Monoclinic Li2VF5 from first principles

The starting structure is Materials Project mp-754000.

Method
VASP relaxed the atoms and the lattice in PBE+U, with PBE PAW potentials (Li_sv, F, V_pv), a 520 eV cutoff, Gaussian smearing of 0.05 eV, U = 3.25 eV on V d and 5×5×4 k-points along the computed cell's own vectors. r2SCAN was run once at that geometry, with no U, from the same starting spins. The spins are collinear and spin–orbit coupling is left out, so no moment has an orbital part. An atom's moment is the part within a sphere round it, so the atoms' moments needn't add up to the cell's. In a test, such moments on V to Ni lay typically 0.2 to 0.4 μB from measured ordered moments. In a test, a search of spin orders like the one below ended with antiparallel spins for three in four known antiferromagnets, and with parallel ones for seven in eight ferromagnets.

Computing times, on virtual CPUs of a shared Intel Xeon server
Method | k-points | Work | Runs | Total CPU time
PBE+U (VASP) | 5×5×4 | 1 cell of 16 atoms, relaxed | 3 | 3.3 h
r2SCAN (VASP) | 5×5×4 | 1 cell of 16 atoms, fixed geometry | 1 | 91 min
A total includes any relaxation, mostly from another method's geometry, and further runs for band edges, spin states, other properties or references, whose cells and meshes can differ.

The PBE+U formation energy is against the pure elements, each relaxed by the same method but with no U on V. It includes the fitted corrections of Wang et al. (2021) that the Materials Project uses: −0.462 eV for each F and −1.700 eV for each V. In a test on known compounds, such values lay typically 0.05 eV per atom from measured enthalpies, and over 0.18 in one case of ten. It doesn't show whether the crystal is stable against other compounds.

Structure
The crystal is monoclinic, C2/c (No. 15), with a = 10.219 Å, b = 5.117 Å, c = 7.271 Å, β = 111.0°. These and the sites are of the conventional cell, and the computed one has 16 atoms.

Element | Site | Position | Spin moment in PBE+U (μB) | Spin moment in r2SCAN (μB)
Li | 8f | 0.3601, 0.0124, 0.2630 | 0.00 | 0.00
F | 4e | 0, 0.1864, 1/4 | 0.01 | 0.02
F | 8f | 0.4155, 0.1770, 0.0468 | 0.00 | 0.00
F | 8f | 0.1825, 0.1501, 0.6480 | 0.00 | 0.00
V | 4a | 0, 0, 0 | 1.90 | 1.87

Results
Property | Method and value
Net spin moment of the 16-atom cell | PBE+U gives 4.00 μB, r2SCAN gives 4.00 μB
Formation energy | PBE+U gives −3.230 eV/atom
Volume | PBE+U gives 11.10 Å³ per atom

In PBE+U the state given has parallel spins, and a gap at the computed k-points. Its spins started with sizes of 3 μB on V. The crystal was first relaxed from a start with parallel spins, and one other pattern of signs was then tried at that geometry. The first state is the one given. The other had antiparallel spins that cancel, and lay within 1 meV per atom of V of it, above or below. So small a difference leaves the true order open. The relaxation kept the symmetry of the atoms and their starting spins. Any distortions of under 0.02 Å were then averaged out.